Relaxed structures from a DFT study of Pb on C's site in C (Fd-3m)

They can include metastable forms and reference structures, such as a clean host or a free molecule. Learned potentials proposed many of the starting structures, and made any amorphous part.

A periodic cell (C127Pb, charge +2), relaxed in HSE06:
128
Lattice="7.1195 -7.1195 0 7.1195 0 7.1195 0 -7.1195 7.1195" pbc="T T T"
C 4.852 -3.969 1.34
C 3.153 -2.26 1.339
C 6.411 -5.57 1.553
C 1.543 -0.67 1.565
C 3.99 -4.89 2.229
C 2.229 -3.128 2.23
C 7.592 -8.52 2.292
C 5.733 -6.663 2.275
C 6.679 -7.567 3.134
C 8.46 -5.798 3.131
C 3.109 -4.005 3.114
C 6.649 -3.982 3.139
C 4.894 -2.224 3.114
C 4.852 -5.78 3.151
C 1.333 -2.263 3.154
C 3.154 -0.447 3.152
C 7.568 -10.234 4.005
C 5.783 -8.456 4.01
C 9.349 -8.46 4.019
C 4.007 -6.677 4.001
C 7.565 -6.678 4.016
C 2.23 -4.889 3.99
C 5.78 -4.896 4.017
C 4.007 -3.115 4.005
C 6.676 -9.343 4.896
C 4.898 -7.564 4.896
C 8.455 -7.567 4.902
C 3.154 -5.782 4.857
C 6.675 -5.785 4.901
C 10.23 -5.785 4.896
C 1.333 -3.967 4.856
C 4.894 -4.005 4.896
C 8.454 -4.007 4.898
C 3.109 -2.224 4.896
C 6.649 -2.248 4.871
C 4.852 -0.449 4.859
C 7.592 -11.948 5.717
C 2.295 -6.643 5.721
C 5.783 -10.23 5.783
C 9.349 -10.221 5.779
C 4.011 -8.454 5.784
C 7.563 -8.453 5.787
C 11.109 -8.458 5.78
C 5.787 -6.676 5.787
C 9.34 -6.674 5.787
C 4.023 -4.89 5.78
C 7.564 -4.896 5.787
C 5.78 -3.126 5.787
C 1.542 -5.561 6.445
C 6.411 -0.66 6.455
C 6.68 -11.107 6.672
C 4.898 -9.343 6.675
C 8.455 -9.338 6.672
C 3.135 -7.561 6.677
C 6.676 -7.564 6.675
C 10.222 -7.566 6.674
C 4.904 -5.783 6.674
C 8.452 -5.785 6.676
C 11.983 -5.785 6.675
C 3.152 -3.97 6.671
C 6.676 -4.01 6.676
C 10.23 -4.005 6.676
C 4.852 -2.26 6.669
C 8.46 -2.239 6.689
C 9.413 -11.953 7.535
Pb 7.596 -13.792 7.563
C 5.734 -11.967 7.576
C 4.007 -10.238 7.561
C 7.565 -10.224 7.561
C 11.126 -10.23 7.568
C 2.294 -8.516 7.594
C 5.787 -8.453 7.563
C 9.34 -8.453 7.565
C 12.853 -8.5 7.553
C 4.02 -6.674 7.564
C 7.563 -6.674 7.564
C 11.108 -6.674 7.565
C 5.787 -4.896 7.566
C 9.34 -4.896 7.564
C 7.565 -3.124 7.568
C 8.46 -11.11 8.441
C 6.676 -9.339 8.453
C 10.23 -9.344 8.453
C 4.904 -7.565 8.455
C 8.452 -7.563 8.453
C 11.983 -7.563 8.454
C 3.135 -5.788 8.452
C 6.676 -5.785 8.454
C 10.222 -5.783 8.456
C 4.898 -4.005 8.454
C 8.455 -4.011 8.457
C 6.68 -2.241 8.457
C 11.13 -12.014 9.345
C 5.78 -10.223 9.342
C 9.345 -10.233 9.345
C 12.903 -10.238 9.346
C 4.023 -8.459 9.349
C 7.564 -8.453 9.342
C 11.115 -8.457 9.348
C 5.787 -6.673 9.342
C 9.34 -6.675 9.343
C 7.563 -4.896 9.343
C 9.415 -13.825 9.408
C 7.573 -11.995 9.365
C 10.234 -11.126 10.233
C 8.455 -9.342 10.231
C 12.014 -9.344 10.235
C 6.676 -7.563 10.228
C 10.23 -7.563 10.233
C 4.898 -5.784 10.233
C 8.455 -5.782 10.227
C 6.676 -4.005 10.233
C 11.126 -13.791 11.128
C 9.345 -12.014 11.126
C 12.902 -12.012 11.119
C 7.579 -10.234 11.124
C 11.123 -10.234 11.124
C 5.78 -8.452 11.112
C 9.345 -8.454 11.122
C 7.565 -6.671 11.113
C 12.014 -11.124 12.014
C 10.234 -9.342 12.016
C 8.46 -7.55 11.998
C 6.679 -5.782 11.995
C 12.852 -13.805 12.854
C 11.115 -12.011 12.901
C 9.345 -10.236 12.904
C 7.573 -8.473 12.883

A periodic cell (C127Pb, charge +1, net moment 1 μB), relaxed in HSE06:
128
Lattice="7.1195 -7.1195 0 7.1195 0 7.1195 0 -7.1195 7.1195" pbc="T T T"
C 4.857 -3.97 1.331
C 3.152 -2.259 1.332
C 6.427 -5.573 1.545
C 1.545 -0.665 1.557
C 3.989 -4.89 2.226
C 2.228 -3.127 2.227
C 7.59 -8.516 2.286
C 5.725 -6.658 2.275
C 6.678 -7.565 3.128
C 4.857 -5.785 3.146
C 8.457 -5.793 3.126
C 3.112 -4.005 3.11
C 6.665 -3.977 3.139
C 1.333 -2.261 3.149
C 4.897 -2.223 3.111
C 3.152 -0.444 3.148
C 7.567 -10.233 4.002
C 5.782 -8.455 4.006
C 9.348 -8.459 4.016
C 4.004 -6.674 4
C 7.563 -6.676 4.012
C 2.228 -4.888 3.988
C 5.779 -4.893 4.013
C 4.004 -3.114 4.002
C 6.676 -9.343 4.893
C 4.897 -7.563 4.893
C 8.455 -7.565 4.898
C 3.152 -5.784 4.856
C 6.674 -5.784 4.897
C 10.231 -5.785 4.893
C 1.333 -3.967 4.854
C 4.897 -4.005 4.893
C 8.454 -4.005 4.894
C 6.665 -2.251 4.865
C 3.112 -2.223 4.893
C 4.857 -0.443 4.857
C 7.59 -11.951 5.718
C 2.288 -6.643 5.72
C 5.782 -10.229 5.78
C 9.347 -10.22 5.776
C 4.008 -8.453 5.782
C 7.562 -8.452 5.784
C 11.109 -8.457 5.778
C 5.785 -6.675 5.784
C 9.339 -6.673 5.784
C 4.019 -4.889 5.777
C 7.563 -4.895 5.784
C 5.779 -3.125 5.781
C 1.545 -5.562 6.447
C 6.427 -0.654 6.459
C 6.678 -11.108 6.67
C 4.897 -9.342 6.672
C 8.455 -9.338 6.67
C 3.132 -7.56 6.674
C 6.676 -7.563 6.672
C 10.225 -7.564 6.671
C 4.902 -5.782 6.671
C 8.453 -5.784 6.672
C 11.99 -5.784 6.672
C 3.152 -3.969 6.671
C 6.675 -4.009 6.672
C 10.231 -4.004 6.673
C 4.857 -2.258 6.673
C 8.456 -2.237 6.681
C 9.407 -11.952 7.531
C 12.845 -8.505 7.546
Pb 7.587 -13.793 7.561
C 5.726 -11.962 7.577
C 4.004 -10.235 7.561
C 7.563 -10.224 7.559
C 11.124 -10.231 7.562
C 2.288 -8.514 7.592
C 5.786 -8.452 7.561
C 9.339 -8.452 7.562
C 4.016 -6.673 7.562
C 7.562 -6.674 7.562
C 11.108 -6.673 7.561
C 5.786 -4.895 7.562
C 9.339 -4.895 7.561
C 7.563 -3.123 7.564
C 8.457 -11.11 8.441
C 3.132 -5.787 8.449
C 6.675 -9.338 8.451
C 10.231 -9.343 8.451
C 4.903 -7.564 8.452
C 8.453 -7.563 8.451
C 11.989 -7.563 8.451
C 6.676 -5.784 8.451
C 10.225 -5.783 8.452
C 4.897 -4.005 8.451
C 8.455 -4.009 8.453
C 6.678 -2.239 8.453
C 11.127 -12.013 9.341
C 5.779 -10.222 9.342
C 9.342 -10.231 9.341
C 12.902 -10.237 9.343
C 4.019 -8.458 9.346
C 7.563 -8.452 9.339
C 11.115 -8.456 9.344
C 5.786 -6.673 9.34
C 9.339 -6.674 9.339
C 7.562 -4.895 9.34
C 9.408 -13.824 9.404
C 7.555 -11.977 9.378
C 10.233 -11.125 10.23
C 8.454 -9.342 10.229
C 12.014 -9.343 10.231
C 6.675 -7.563 10.226
C 10.231 -7.563 10.23
C 4.897 -5.784 10.23
C 8.455 -5.782 10.225
C 6.676 -4.004 10.23
C 11.124 -13.793 11.123
C 9.343 -12.013 11.124
C 12.902 -12.012 11.117
C 7.569 -10.233 11.121
C 11.122 -10.233 11.121
C 5.779 -8.454 11.11
C 9.343 -8.453 11.119
C 7.563 -6.671 11.111
C 12.014 -11.123 12.011
C 10.233 -9.342 12.013
C 8.457 -7.554 11.997
C 6.678 -5.782 11.995
C 12.845 -13.808 12.848
C 11.115 -12.011 12.899
C 9.343 -10.235 12.901
C 7.554 -8.49 12.863

A periodic cell (C127Pb), relaxed in HSE06:
128
Lattice="7.1195 -7.1195 0 7.1195 0 7.1195 0 -7.1195 7.1195" pbc="T T T"
C 4.86 -3.969 1.328
C 3.152 -2.261 1.329
C 6.46 -5.574 1.545
C 1.549 -0.662 1.551
C 3.991 -4.891 2.226
C 2.228 -3.129 2.227
C 7.593 -8.512 2.281
C 5.726 -6.647 2.28
C 6.678 -7.563 3.126
C 4.861 -5.789 3.148
C 8.454 -5.787 3.126
C 3.114 -4.007 3.111
C 6.68 -3.97 3.148
C 1.333 -2.261 3.148
C 4.898 -2.223 3.111
C 3.152 -0.442 3.148
C 7.568 -10.235 4.002
C 5.784 -8.455 4.006
C 9.348 -8.459 4.016
C 4.004 -6.672 4.002
C 7.564 -6.675 4.012
C 2.228 -4.891 3.989
C 5.78 -4.891 4.016
C 4.004 -3.115 4.003
C 6.677 -9.344 4.893
C 4.897 -7.565 4.894
C 8.456 -7.565 4.898
C 3.151 -5.788 4.857
C 6.675 -5.785 4.898
C 10.234 -5.785 4.893
C 1.332 -3.969 4.857
C 4.898 -4.007 4.894
C 8.456 -4.006 4.894
C 6.68 -2.26 4.857
C 3.115 -2.223 4.894
C 4.861 -0.441 4.857
C 7.593 -11.957 5.724
C 2.282 -6.644 5.723
C 5.784 -10.231 5.782
C 9.347 -10.221 5.778
C 4.007 -8.454 5.783
C 7.563 -8.453 5.784
C 11.11 -8.458 5.779
C 5.786 -6.675 5.784
C 9.342 -6.674 5.784
C 4.018 -4.891 5.778
C 7.565 -4.897 5.784
C 5.78 -3.128 5.779
C 1.549 -5.568 6.454
C 6.46 -0.656 6.46
C 6.677 -11.112 6.674
C 4.897 -9.344 6.672
C 8.456 -9.339 6.672
C 3.129 -7.563 6.675
C 6.676 -7.564 6.673
C 10.229 -7.565 6.672
C 4.902 -5.785 6.672
C 8.455 -5.785 6.673
C 12.002 -5.786 6.674
C 3.151 -3.97 6.676
C 6.675 -4.011 6.672
C 10.234 -4.006 6.673
C 4.861 -2.26 6.677
C 8.453 -2.238 6.675
C 9.402 -11.955 7.53
C 12.845 -8.512 7.534
Pb 7.572 -13.794 7.563
C 5.725 -11.957 7.59
C 4.004 -10.235 7.565
C 7.563 -10.226 7.562
C 11.124 -10.234 7.559
C 2.283 -8.514 7.594
C 5.786 -8.453 7.561
C 9.342 -8.453 7.563
C 4.013 -6.675 7.562
C 7.564 -6.675 7.562
C 11.115 -6.675 7.562
C 5.786 -4.897 7.563
C 9.342 -4.897 7.561
C 7.564 -3.124 7.562
C 8.453 -11.111 8.45
C 3.129 -5.787 8.45
C 6.675 -9.339 8.452
C 10.234 -9.343 8.452
C 4.902 -7.565 8.452
C 8.455 -7.564 8.451
C 12.002 -7.563 8.45
C 6.676 -5.786 8.451
C 10.229 -5.784 8.453
C 4.897 -4.006 8.452
C 8.456 -4.011 8.453
C 6.678 -2.238 8.45
C 11.127 -12.015 9.342
C 5.78 -10.221 9.346
C 9.344 -10.231 9.341
C 12.904 -10.238 9.342
C 4.018 -8.459 9.346
C 7.564 -8.453 9.34
C 11.12 -8.454 9.342
C 5.786 -6.674 9.34
C 9.342 -6.675 9.34
C 7.563 -4.897 9.34
C 9.402 -13.826 9.402
C 7.534 -11.956 9.401
C 10.235 -11.125 10.231
C 8.456 -9.343 10.231
C 12.016 -9.344 10.231
C 6.675 -7.565 10.226
C 10.234 -7.564 10.231
C 4.897 -5.785 10.231
C 8.456 -5.784 10.226
C 6.677 -4.006 10.231
C 11.124 -13.797 11.123
C 9.344 -12.015 11.125
C 12.904 -12.014 11.118
C 7.563 -10.234 11.122
C 11.123 -10.234 11.122
C 5.78 -8.458 11.108
C 9.344 -8.454 11.118
C 7.563 -6.675 11.113
C 12.016 -11.125 12.012
C 10.235 -9.344 12.013
C 8.453 -7.562 11.998
C 6.677 -5.786 11.999
C 12.845 -13.822 12.844
C 7.534 -8.513 12.843
C 11.12 -12.014 12.902
C 9.344 -10.238 12.902

A periodic cell (C127Pb, charge +4), relaxed in HSE06:
128
Lattice="7.1195 -7.1195 0 7.1195 0 7.1195 0 -7.1195 7.1195" pbc="T T T"
C 4.856 -3.963 1.361
C 3.146 -2.261 1.353
C 6.432 -5.545 1.576
C 1.533 -0.692 1.587
C 3.996 -4.891 2.228
C 2.228 -3.131 2.231
C 7.584 -8.523 2.295
C 5.756 -6.669 2.264
C 6.68 -7.568 3.144
C 8.453 -5.79 3.142
C 3.112 -4.005 3.114
C 4.89 -2.223 3.113
C 4.857 -5.762 3.156
C 6.645 -3.965 3.156
C 1.339 -2.27 3.162
C 3.148 -0.459 3.156
C 7.561 -10.234 4.005
C 5.781 -8.457 4.013
C 9.349 -8.46 4.022
C 4.008 -6.683 4.002
C 7.564 -6.676 4.021
C 2.229 -4.888 3.988
C 5.782 -4.891 4.021
C 4.007 -3.115 4.005
C 1.339 -3.959 4.848
C 6.674 -9.342 4.898
C 4.895 -7.563 4.899
C 8.455 -7.566 4.907
C 3.148 -5.77 4.854
C 6.674 -5.785 4.907
C 10.233 -5.786 4.9
C 4.891 -4.006 4.896
C 8.455 -4.009 4.9
C 6.645 -2.264 4.854
C 3.112 -2.224 4.895
C 4.857 -0.467 4.854
C 7.583 -11.945 5.715
C 2.271 -6.657 5.727
C 5.781 -10.227 5.782
C 9.348 -10.218 5.779
C 4.005 -8.455 5.783
C 7.563 -8.451 5.788
C 11.116 -8.457 5.781
C 5.785 -6.675 5.789
C 9.344 -6.674 5.789
C 4.017 -4.89 5.779
C 7.565 -4.898 5.789
C 5.783 -3.13 5.781
C 1.532 -5.537 6.423
C 6.431 -0.683 6.433
C 4.857 -2.265 6.648
C 6.681 -11.097 6.67
C 4.895 -9.34 6.675
C 8.455 -9.334 6.673
C 3.126 -7.558 6.679
C 6.674 -7.562 6.677
C 10.227 -7.564 6.675
C 4.898 -5.784 6.675
C 8.453 -5.787 6.677
C 11.996 -5.788 6.678
C 3.146 -3.968 6.656
C 6.674 -4.015 6.676
C 10.233 -4.009 6.676
C 8.452 -2.25 6.68
Pb 7.604 -13.793 7.564
C 5.758 -11.979 7.566
C 9.389 -11.959 7.552
C 4.009 -10.237 7.553
C 7.564 -10.219 7.563
C 11.128 -10.231 7.576
C 2.27 -8.51 7.578
C 5.785 -8.451 7.564
C 9.344 -8.451 7.565
C 12.878 -8.489 7.563
C 4.013 -6.674 7.565
C 7.564 -6.674 7.564
C 11.118 -6.674 7.564
C 5.785 -4.898 7.565
C 9.344 -4.898 7.564
C 7.564 -3.13 7.566
C 8.452 -11.099 8.449
C 6.674 -9.334 8.453
C 10.233 -9.34 8.453
C 4.898 -7.565 8.455
C 8.453 -7.562 8.451
C 11.996 -7.56 8.451
C 3.126 -5.791 8.451
C 6.674 -5.786 8.452
C 10.227 -5.785 8.454
C 4.895 -4.009 8.454
C 8.455 -4.015 8.456
C 6.681 -2.251 8.46
C 11.125 -12.013 9.346
C 5.783 -10.218 9.348
C 9.348 -10.228 9.347
C 12.9 -10.241 9.347
C 4.017 -8.459 9.35
C 7.565 -8.451 9.34
C 11.122 -8.456 9.347
C 5.785 -6.673 9.34
C 9.344 -6.674 9.34
C 7.563 -4.897 9.341
C 9.392 -13.812 9.404
C 7.567 -11.974 9.385
C 10.232 -11.125 10.234
C 8.455 -9.339 10.229
C 12.014 -9.344 10.235
C 6.674 -7.563 10.222
C 10.233 -7.563 10.229
C 4.895 -5.785 10.23
C 8.455 -5.782 10.222
C 6.674 -4.007 10.231
C 11.128 -13.785 11.127
C 9.348 -12.012 11.131
C 12.9 -12.011 11.116
C 7.587 -10.234 11.124
C 11.123 -10.234 11.124
C 5.782 -8.458 11.108
C 9.348 -8.456 11.117
C 7.564 -6.672 11.107
C 12.014 -11.124 12.013
C 10.232 -9.343 12.014
C 8.453 -7.558 11.986
C 6.68 -5.78 11.985
C 12.875 -13.799 12.865
C 11.122 -12.012 12.902
C 9.348 -10.24 12.902
C 7.567 -8.494 12.863

A periodic cell (C127Pb, charge +3, net moment 1 μB), relaxed in HSE06:
128
Lattice="7.1195 -7.1195 0 7.1195 0 7.1195 0 -7.1195 7.1195" pbc="T T T"
C 4.86 -3.966 1.343
C 3.153 -2.26 1.345
C 6.443 -5.547 1.57
C 1.579 -0.684 1.574
C 3.991 -4.889 2.225
C 2.229 -3.127 2.226
C 7.579 -8.502 2.271
C 5.735 -6.662 2.275
C 6.68 -7.56 3.133
C 4.86 -5.773 3.149
C 8.454 -5.785 3.134
C 3.115 -4.004 3.11
C 6.663 -3.966 3.148
C 1.345 -2.26 3.148
C 4.897 -2.223 3.11
C 3.152 -0.457 3.147
C 7.563 -10.233 4.001
C 5.784 -8.456 4.006
C 9.348 -8.457 4.015
C 4.005 -6.68 4.002
C 7.566 -6.673 4.016
C 2.229 -4.889 3.987
C 5.782 -4.89 4.017
C 4.006 -3.113 4.001
C 6.678 -9.34 4.893
C 4.9 -7.562 4.894
C 8.457 -7.563 4.9
C 3.152 -5.77 4.855
C 6.677 -5.783 4.9
C 10.234 -5.784 4.894
C 1.345 -3.966 4.853
C 4.897 -4.004 4.891
C 8.457 -4.006 4.894
C 6.663 -2.261 4.853
C 3.115 -2.223 4.891
C 4.859 -0.454 4.853
C 7.579 -11.963 5.73
C 2.276 -6.665 5.731
C 5.784 -10.228 5.778
C 9.348 -10.219 5.776
C 4.012 -8.455 5.778
C 7.565 -8.451 5.783
C 11.111 -8.457 5.777
C 5.788 -6.674 5.784
C 9.343 -6.672 5.784
C 4.021 -4.89 5.777
C 7.567 -4.896 5.784
C 5.782 -3.129 5.778
C 1.579 -5.542 6.428
C 6.441 -0.681 6.431
C 6.68 -11.102 6.673
C 4.9 -9.34 6.671
C 8.457 -9.334 6.67
C 3.139 -7.56 6.673
C 6.678 -7.562 6.672
C 10.228 -7.563 6.67
C 4.906 -5.783 6.671
C 8.456 -5.785 6.673
C 11.996 -5.786 6.673
C 3.153 -3.967 6.656
C 6.677 -4.012 6.671
C 10.234 -4.006 6.671
C 4.859 -2.261 6.659
C 8.454 -2.246 6.672
Pb 7.565 -13.791 7.562
C 5.735 -11.96 7.57
C 9.396 -11.964 7.553
C 4.005 -10.232 7.553
C 7.566 -10.219 7.56
C 11.124 -10.233 7.568
C 2.276 -8.501 7.568
C 5.789 -8.451 7.56
C 9.343 -8.451 7.561
C 12.854 -8.506 7.551
C 4.02 -6.673 7.561
C 7.566 -6.673 7.561
C 11.113 -6.673 7.561
C 5.789 -4.895 7.562
C 9.344 -4.896 7.56
C 7.566 -3.127 7.561
C 8.454 -11.1 8.449
C 8.456 -7.561 8.449
C 11.995 -7.56 8.448
C 3.139 -5.786 8.448
C 6.678 -5.784 8.449
C 6.68 -2.244 8.448
C 6.677 -9.334 8.451
C 10.234 -9.34 8.45
C 4.906 -7.563 8.451
C 10.228 -5.783 8.451
C 4.9 -4.006 8.45
C 8.457 -4.012 8.451
C 11.131 -12.01 9.343
C 5.782 -10.217 9.344
C 9.349 -10.227 9.343
C 12.904 -10.238 9.344
C 4.021 -8.456 9.344
C 7.567 -8.45 9.337
C 11.121 -8.455 9.343
C 5.788 -6.672 9.338
C 9.343 -6.674 9.338
C 7.565 -4.895 9.338
C 9.396 -13.8 9.39
C 7.559 -11.959 9.395
C 10.237 -11.123 10.23
C 8.457 -9.34 10.227
C 12.017 -9.343 10.231
C 6.677 -7.563 10.221
C 10.234 -7.562 10.228
C 4.9 -5.784 10.227
C 8.457 -5.783 10.221
C 6.678 -4.006 10.228
C 11.124 -13.786 11.12
C 9.349 -12.01 11.126
C 12.904 -12.01 11.115
C 7.577 -10.233 11.12
C 11.126 -10.233 11.12
C 5.782 -8.456 11.104
C 9.349 -8.455 11.115
C 7.566 -6.673 11.106
C 12.017 -11.123 12.01
C 10.237 -9.343 12.011
C 8.455 -7.561 11.987
C 6.68 -5.786 11.988
C 12.854 -13.804 12.846
C 7.558 -8.507 12.845
C 11.121 -12.01 12.898
C 9.349 -10.238 12.898

A periodic cell (C127Pb, charge +2, net moment 2 μB), relaxed in HSE06:
128
Lattice="7.1195 -7.1195 0 7.1195 0 7.1195 0 -7.1195 7.1195" pbc="T T T"
C 4.863 -3.971 1.34
C 3.15 -2.261 1.34
C 6.434 -5.555 1.565
C 1.537 -0.684 1.575
C 3.994 -4.892 2.226
C 2.228 -3.131 2.229
C 7.585 -8.524 2.294
C 5.739 -6.667 2.272
C 6.68 -7.569 3.136
C 4.863 -5.779 3.148
C 8.455 -5.792 3.134
C 3.116 -4.006 3.111
C 6.666 -3.972 3.146
C 4.897 -2.224 3.111
C 1.338 -2.267 3.155
C 3.151 -0.451 3.15
C 7.564 -10.235 4.002
C 5.781 -8.457 4.01
C 9.348 -8.461 4.019
C 4.006 -6.678 4
C 7.564 -6.677 4.017
C 2.229 -4.889 3.986
C 5.781 -4.893 4.017
C 4.006 -3.115 4.002
C 1.338 -3.963 4.849
C 6.676 -9.343 4.895
C 4.896 -7.564 4.896
C 8.457 -7.567 4.902
C 3.151 -5.779 4.854
C 6.675 -5.785 4.901
C 10.234 -5.786 4.895
C 4.897 -4.006 4.894
C 8.456 -4.008 4.896
C 6.665 -2.258 4.858
C 3.116 -2.224 4.894
C 4.863 -0.451 4.857
C 7.585 -11.945 5.711
C 2.277 -6.65 5.721
C 5.781 -10.228 5.78
C 9.348 -10.218 5.776
C 4.005 -8.454 5.782
C 7.563 -8.452 5.785
C 11.113 -8.457 5.779
C 5.785 -6.676 5.786
C 9.342 -6.674 5.785
C 4.018 -4.89 5.777
C 7.565 -4.898 5.786
C 5.782 -3.129 5.78
C 1.537 -5.546 6.429
C 6.434 -0.675 6.44
C 6.681 -11.103 6.667
C 4.896 -9.341 6.673
C 8.457 -9.336 6.671
C 3.127 -7.56 6.676
C 6.676 -7.564 6.674
C 10.229 -7.565 6.672
C 4.901 -5.784 6.672
C 8.455 -5.786 6.674
C 11.996 -5.787 6.674
C 3.15 -3.969 6.665
C 6.675 -4.013 6.673
C 10.234 -4.008 6.673
C 4.863 -2.259 6.665
C 8.455 -2.245 6.679
C 9.396 -11.956 7.539
Pb 7.59 -13.795 7.562
C 5.74 -11.967 7.569
C 4.006 -10.237 7.558
C 7.564 -10.221 7.56
C 11.126 -10.232 7.566
C 2.276 -8.513 7.586
C 5.785 -8.452 7.561
C 9.342 -8.452 7.563
C 12.859 -8.502 7.556
C 4.013 -6.675 7.562
C 7.564 -6.675 7.562
C 11.113 -6.675 7.562
C 5.785 -4.898 7.563
C 9.342 -4.898 7.562
C 7.564 -3.129 7.564
C 8.455 -11.105 8.445
C 3.127 -5.79 8.448
C 6.675 -9.337 8.451
C 10.234 -9.342 8.451
C 4.901 -7.565 8.452
C 8.455 -7.563 8.45
C 11.996 -7.563 8.451
C 6.676 -5.786 8.451
C 10.229 -5.784 8.452
C 4.896 -4.008 8.452
C 8.457 -4.013 8.454
C 6.681 -2.247 8.457
C 11.124 -12.015 9.342
C 5.782 -10.221 9.345
C 9.345 -10.23 9.342
C 12.901 -10.241 9.345
C 4.018 -8.459 9.347
C 7.565 -8.452 9.339
C 11.119 -8.457 9.344
C 5.785 -6.674 9.339
C 9.342 -6.675 9.339
C 7.563 -4.897 9.339
C 9.397 -13.819 9.403
C 7.558 -11.969 9.389
C 10.234 -11.126 10.231
C 8.456 -9.342 10.229
C 12.015 -9.345 10.233
C 6.675 -7.564 10.223
C 10.234 -7.564 10.229
C 4.896 -5.785 10.229
C 8.457 -5.783 10.223
C 6.676 -4.007 10.23
C 11.126 -13.792 11.124
C 9.345 -12.014 11.127
C 12.9 -12.012 11.115
C 7.574 -10.235 11.122
C 11.122 -10.235 11.122
C 5.781 -8.457 11.108
C 9.346 -8.455 11.117
C 7.564 -6.673 11.107
C 12.015 -11.124 12.011
C 10.234 -9.344 12.013
C 8.455 -7.558 11.99
C 6.68 -5.78 11.988
C 12.858 -13.802 12.852
C 11.119 -12.012 12.9
C 9.345 -10.239 12.901
C 7.558 -8.5 12.855

A periodic cell (C127Pb, charge +1, net moment 1 μB), relaxed in DD-RSH-CAM:
128
Lattice="7.1195 -7.1195 0 7.1195 0 7.1195 0 -7.1195 7.1195" pbc="T T T"
C 4.857 -3.969 1.33
C 3.152 -2.259 1.331
C 6.426 -5.571 1.547
C 1.547 -0.667 1.559
C 3.989 -4.89 2.225
C 2.228 -3.127 2.227
C 7.591 -8.516 2.285
C 5.725 -6.658 2.275
C 6.679 -7.565 3.128
C 4.857 -5.786 3.147
C 8.457 -5.794 3.126
C 3.112 -4.005 3.11
C 6.666 -3.977 3.139
C 1.332 -2.261 3.149
C 4.897 -2.223 3.111
C 3.153 -0.443 3.148
C 7.567 -10.233 4.002
C 5.782 -8.455 4.006
C 9.347 -8.458 4.016
C 4.004 -6.673 4
C 7.563 -6.676 4.012
C 2.228 -4.889 3.988
C 5.778 -4.894 4.013
C 4.004 -3.114 4.002
C 6.676 -9.343 4.893
C 4.897 -7.563 4.893
C 8.455 -7.565 4.898
C 3.153 -5.784 4.856
C 6.675 -5.784 4.898
C 10.231 -5.785 4.893
C 1.332 -3.967 4.854
C 4.897 -4.005 4.893
C 8.454 -4.005 4.894
C 6.666 -2.251 4.864
C 3.112 -2.222 4.893
C 4.857 -0.442 4.857
C 7.591 -11.951 5.718
C 2.288 -6.641 5.72
C 5.782 -10.23 5.78
C 9.347 -10.22 5.777
C 4.008 -8.453 5.782
C 7.562 -8.452 5.784
C 11.108 -8.457 5.778
C 5.785 -6.675 5.784
C 9.339 -6.673 5.784
C 4.019 -4.889 5.777
C 7.563 -4.895 5.784
C 5.779 -3.125 5.781
C 1.547 -5.56 6.445
C 6.426 -0.656 6.457
C 6.679 -11.109 6.67
C 4.897 -9.342 6.672
C 8.455 -9.337 6.67
C 3.132 -7.56 6.675
C 6.676 -7.563 6.672
C 10.225 -7.564 6.671
C 4.903 -5.783 6.671
C 8.453 -5.784 6.673
C 11.99 -5.784 6.672
C 3.152 -3.969 6.672
C 6.675 -4.009 6.672
C 10.231 -4.004 6.673
C 4.857 -2.258 6.673
C 8.456 -2.237 6.682
C 9.407 -11.953 7.53
C 12.845 -8.505 7.545
Pb 7.585 -13.793 7.561
C 5.726 -11.962 7.577
C 4.004 -10.235 7.562
C 7.563 -10.224 7.559
C 11.123 -10.231 7.561
C 2.288 -8.514 7.593
C 5.786 -8.452 7.561
C 9.339 -8.452 7.562
C 4.016 -6.673 7.562
C 7.562 -6.674 7.561
C 11.108 -6.673 7.561
C 5.786 -4.895 7.562
C 9.339 -4.895 7.561
C 7.563 -3.123 7.564
C 8.457 -11.11 8.441
C 3.132 -5.787 8.448
C 6.675 -9.338 8.451
C 10.231 -9.343 8.45
C 4.903 -7.564 8.452
C 8.453 -7.563 8.451
C 11.99 -7.563 8.451
C 6.676 -5.784 8.451
C 10.225 -5.783 8.452
C 4.897 -4.005 8.451
C 8.455 -4.01 8.453
C 6.679 -2.239 8.453
C 11.127 -12.013 9.341
C 5.779 -10.222 9.342
C 9.342 -10.231 9.341
C 12.902 -10.237 9.343
C 4.019 -8.458 9.346
C 7.563 -8.452 9.339
C 11.115 -8.456 9.343
C 5.786 -6.673 9.34
C 9.339 -6.674 9.339
C 7.562 -4.895 9.34
C 9.407 -13.825 9.403
C 7.555 -11.977 9.378
C 10.234 -11.125 10.23
C 8.454 -9.342 10.229
C 12.014 -9.343 10.231
C 6.675 -7.563 10.225
C 10.231 -7.562 10.23
C 4.897 -5.784 10.23
C 8.455 -5.782 10.225
C 6.676 -4.004 10.23
C 11.123 -13.794 11.123
C 9.343 -12.014 11.124
C 12.902 -12.012 11.117
C 7.569 -10.233 11.121
C 11.121 -10.233 11.121
C 5.778 -8.454 11.11
C 9.343 -8.453 11.119
C 7.563 -6.671 11.111
C 12.014 -11.123 12.011
C 10.233 -9.342 12.013
C 8.457 -7.553 11.997
C 6.679 -5.782 11.995
C 12.845 -13.809 12.848
C 11.115 -12.011 12.899
C 9.342 -10.235 12.902
C 7.554 -8.49 12.863
